Relaxed structures: SnSi4C

Films of SnSi4C with (100) faces were cut to different thicknesses. Each has the bulk's composition, and bare surfaces. Indices refer to the conventional cell of the ordered crystal (Imm2). The in-plane lattice was held at the bulk's, and all atoms relaxed.

The (100) surface of SnSi4C (Imm2), 3.6 Å film, relaxed in r2SCAN (VASP):
12
Lattice="3.7794 0 0 0 16.0445 0 0 0 14.785" pbc="T T F"
Si 1.89 0.227 5.183
Si 0 15.035 5.567
C 0 13.269 5.711
Sn 1.89 12.303 5.992
Si 1.89 9.841 6.481
Si 1.89 1.471 7.08
Si 0 9.493 7.705
Si 0 1.819 8.304
Sn 0 4.281 8.794
C 1.89 5.246 9.074
Si 1.89 7.012 9.218
Si 0 8.249 9.602

The (100) surface of SnSi4C (Imm2), 3.6 Å film, relaxed in PBEsol (VASP):
12
Lattice="3.8023 0 0 0 16.1669 0 0 0 14.785" pbc="T T F"
Si 1.901 0.155 5.084
Si 0 15.141 5.655
C 0 13.388 5.966
Sn 1.901 12.432 6.236
Si 1.901 9.945 6.617
Si 1.901 1.482 6.942
Si 0 9.565 7.843
Si 0 1.862 8.168
Sn 0 4.349 8.549
C 1.901 5.305 8.819
Si 1.901 7.057 9.13
Si 0 8.238 9.701

The (100) surface of SnSi4C (Imm2), 5.4 Å film, relaxed in r2SCAN (VASP):
18
Lattice="3.7794 0 0 0 16.0445 0 0 0 16.5701" pbc="T T F"
Si 1.89 10.961 5.936
Si 1.89 15.811 6.033
Sn 0 4.033 6.494
Si 0 14.667 6.841
Si 0 9.97 6.854
C 1.89 5.063 7.59
Si 1.89 0.687 8.285
Si 0 2.098 8.285
Si 1.89 6.833 8.285
Si 0 8.101 8.285
Sn 1.89 12.194 8.285
C 0 13.532 8.285
C 1.89 5.063 8.98
Si 0 9.97 9.716
Si 0 14.667 9.729
Sn 0 4.033 10.077
Si 1.89 15.811 10.537
Si 1.89 10.961 10.634

The (100) surface of SnSi4C (Imm2), 5.4 Å film, relaxed in PBEsol (VASP):
18
Lattice="3.8023 0 0 0 16.1669 0 0 0 16.5701" pbc="T T F"
Si 1.901 11.039 5.971
Si 1.901 15.955 6.018
Sn 0 4.064 6.53
Si 0 14.803 6.847
Si 0 10.069 6.926
C 1.901 5.072 7.584
Si 1.901 0.658 8.285
Si 0 2.082 8.285
Si 1.901 6.852 8.285
Si 0 8.127 8.285
Sn 1.901 12.338 8.285
C 0 13.651 8.285
C 1.901 5.072 8.987
Si 0 10.069 9.644
Si 0 14.803 9.723
Sn 0 4.064 10.04
Si 1.901 11.039 10.599
Si 1.901 15.955 10.552

The (100) surface of SnSi4C (Imm2), 7.1 Å film, relaxed in r2SCAN (VASP):
24
Lattice="3.7794 0 0 0 16.0445 0 0 0 18.3551" pbc="T T F"
Si 1.89 0.206 6.189
Si 0 9.415 6.155
Sn 0 3.942 6.942
C 1.89 4.93 6.901
Si 1.89 10.481 6.947
Si 0 15.265 7.189
Si 0 7.752 7.834
Si 1.89 6.367 8.015
Sn 1.89 12.787 8.015
Si 1.89 0.935 8.496
C 0 13.913 8.463
Si 0 2.253 8.926
Si 1.89 10.276 9.429
C 1.89 5.891 9.892
Si 0 8.957 9.859
Sn 0 4.765 10.34
Si 0 14.389 10.341
Si 1.89 15.774 10.522
Si 1.89 7.242 11.166
Si 0 2.458 11.408
Sn 1.89 11.964 11.413
C 0 12.952 11.454
Si 1.89 1.392 12.2
Si 0 8.228 12.166

The (100) surface of SnSi4C (Imm2), 7.1 Å film, relaxed in PBEsol (VASP):
24
Lattice="3.8023 0 0 0 16.1669 0 0 0 18.3551" pbc="T T F"
Si 1.901 0.052 6.057
Si 0 9.582 6.256
C 1.901 5.016 6.918
Sn 0 4.049 6.991
Si 0 15.325 7.147
Si 1.901 10.563 7.18
Si 0 7.864 7.878
Si 1.901 6.479 8.01
Sn 1.901 12.931 8.107
Si 1.901 0.839 8.359
C 0 14.053 8.497
Si 0 2.165 8.754
Si 1.901 10.249 9.601
C 1.901 5.969 9.858
Si 0 8.922 9.996
Sn 0 4.848 10.248
Si 0 14.563 10.345
Si 1.901 15.947 10.477
Si 0 2.48 11.175
Si 1.901 7.241 11.208
Sn 1.901 12.132 11.364
C 0 13.1 11.437
Si 1.901 1.498 12.099
Si 0 8.135 12.298
